Relaxed structures: Pb2SnSe3

In Pb2SnSe3, one Sn atom in 4 was replaced by In, Au or Bi. All runs used one cell of 24 atoms, in which the atoms and the lattice relaxed.

Pb2SnSe3 (P-3m1), relaxed in PBE:
{"group": "P-3m1", "cell": {"a": 4.36, "c": 10.698}, "sites": [["Pb", "2d", "1/3", "2/3", 0.8305], ["Se", "1a", 0, 0, 0], ["Se", "2d", "1/3", "2/3", 0.3399], ["Sn", "1b", 0, 0, 0.5]]}

In substituting for Sn in Pb2SnSe3 (P-3m1), 1 in 4, relaxed in PBE:
{"group": "P-3m1", "cell": {"a": 8.698, "c": 10.691}, "sites": [["In", "1b", 0, 0, 0.5], ["Pb", "2d", "1/3", "2/3", 0.1711], ["Pb", "6i", 0.1667, 0.3335, 0.8307], ["Se", "1a", 0, 0, 0], ["Se", "2d", "1/3", "2/3", 0.6601], ["Se", "3e", 0, 0.5, 0], ["Se", "6i", 0.1647, 0.3294, 0.3416], ["Sn", "3f", 0, 0.5, 0.5]]}

Au substituting for Sn in Pb2SnSe3 (P-3m1), 1 in 4, relaxed in PBE:
{"group": "P-3m1", "cell": {"a": 8.609, "c": 10.648}, "sites": [["Au", "1b", 0, 0, 0.5], ["Pb", "2d", "1/3", "2/3", 0.1786], ["Pb", "6i", 0.1658, 0.3316, 0.829], ["Se", "1a", 0, 0, 0], ["Se", "2d", "1/3", "2/3", 0.6598], ["Se", "3e", 0, 0.5, 0], ["Se", "6i", 0.1622, 0.3244, 0.3462], ["Sn", "3f", 0, 0.5, 0.5]]}

Bi substituting for Sn in Pb2SnSe3 (P-3m1), 1 in 4, relaxed in PBE:
{"group": "P-3m1", "cell": {"a": 8.774, "c": 10.6}, "sites": [["Bi", "1b", 0, 0, 0.5], ["Pb", "2d", "1/3", "2/3", 0.164], ["Pb", "6i", 0.1667, 0.3334, 0.8303], ["Se", "1a", 0, 0, 0], ["Se", "2d", "1/3", "2/3", 0.6602], ["Se", "3e", 0, 0.5, 0], ["Se", "6i", 0.1652, 0.3304, 0.3419], ["Sn", "3f", 0, 0.5, 0.5]]}
